Relaxed structures: MgHfO3

In MgHfO3, every Hf atom was replaced by Ti or Sn. Each began in the structure of MgHfO3, and the atoms and the lattice relaxed within its symmetry.

MgHfO3 (I4/mcm), unstable to distortion according to a learned potential, relaxed in PBEsol (Quantum ESPRESSO):
{"group": "I4/mcm", "cell": {"a": 5.531, "c": 7.955}, "sites": [["Hf", "4c", 0, 0, 0], ["Mg", "4b", 0, 0.5, 0.25], ["O", "4a", 0, 0, 0.25], ["O", "8h", 0.1607, 0.3393, 0]]}

MgTiO3 (I4/mcm), unstable to distortion according to a learned potential, relaxed in PBEsol (Quantum ESPRESSO):
{"group": "I4/mcm", "cell": {"a": 5.25, "c": 7.499}, "sites": [["Mg", "4b", 0, 0.5, 0.25], ["O", "4a", 0, 0, 0.25], ["O", "8h", 0.1674, 0.3326, 0], ["Ti", "4c", 0, 0, 0]]}

MgSnO3 (I4/mcm), unstable to distortion according to a learned potential, relaxed in PBEsol (Quantum ESPRESSO):
{"group": "I4/mcm", "cell": {"a": 5.496, "c": 7.849}, "sites": [["Mg", "4b", 0, 0.5, 0.25], ["O", "4a", 0, 0, 0.25], ["O", "8h", 0.1602, 0.3398, 0], ["Sn", "4c", 0, 0, 0]]}

MgTiO3 (I4/mcm), held on the lattice of MgHfO3, relaxed in PBEsol (Quantum ESPRESSO):
{"group": "I4/mcm", "cell": {"a": 5.531, "c": 7.955}, "sites": [["Mg", "4b", 0, 0.5, 0.25], ["O", "4a", 0, 0, 0.25], ["O", "8h", 0.1762, 0.3238, 0], ["Ti", "4c", 0, 0, 0]]}
